Computed properties of Cs3RbPb4I12 (Pm)

Cs3RbPb4I12 was derived from CsPbI3 (Pnma) by replacing 25% of the Cs by Rb in an ordered pattern.

Structure relaxed by PBEsol in a DFT program. Also run on that structure: the hybrid HSE06.

Computing times, on virtual CPUs of a shared AMD EPYC server
Method | k-points | One run
PBEsol | 2×4×1 | 50 s on 2 CPUs
r2SCAN | 2×4×1 | 51 s on 2 CPUs
HSE06 | 1×2×1 | 50 s on 2 CPUs
r2SCANh+SOC | 1×2×1 | 82 s on 12 CPUs
One run is the wall time to compute the 20-atom cell from scratch, at fixed geometry with those k-points, plus any analysis of its bands, orbitals and charges, which differs between methods.

Spin-orbit coupling is left out of the properties listed below, though the crystal holds I and Pb. The formation energy's elemental references include the I2 molecule.

The crystal is monoclinic (Pm). Its primitive cell in extended XYZ format, in Å:
20
Lattice="10.3867 0 -0.0084 0 4.7514 0 -0.014 0 17.5387" pbc="T T T"
I 7.284 1.188 5.014
I 3.175 3.564 12.546
I 8.177 3.564 13.654
I 2.087 1.188 3.782
I 8.704 1.188 17.515
I 1.632 3.564 17.489
I 6.868 3.564 8.908
I 3.589 1.188 8.759
I 10.1 1.188 10.758
I 0.319 3.564 6.811
I 5.528 3.564 1.959
I 4.817 1.188 15.533
Rb 5.969 1.188 11.805
Cs 4.367 3.564 5.762
Cs 9.538 3.564 3.004
Cs 0.796 1.188 14.479
Pb 8.701 1.188 7.752
Pb 1.72 3.564 9.834
Pb 6.831 3.564 16.426
Pb 3.508 1.188 1.051

Property | Method and value
Band gap (eV) | PBEsol gives 2.36, HSE06 gives 3.16
Formation energy (eV/atom) | PBEsol gives −1.205
Volume per atom (Å³) | PBEsol gives 43.28
Bulk modulus (GPa) | PBEsol gives 13

In PBEsol the gap is nearly direct; the valence edge is mainly I p; the conduction edge is mainly Pb p. The machine-learned potential MACE-MPA-0 disagrees on the volume per atom, giving 48.08 Å³.

The measured band gap is 1.8 eV (Filip et al., 2014; on samples of about this composition whose sites are disordered), while HSE06 gives 3.16 eV.

At 0 K, PBEsol finds a vibration that is very soft or unstable, though r2SCAN in a DFT program finds no imaginary vibration at the zone centre.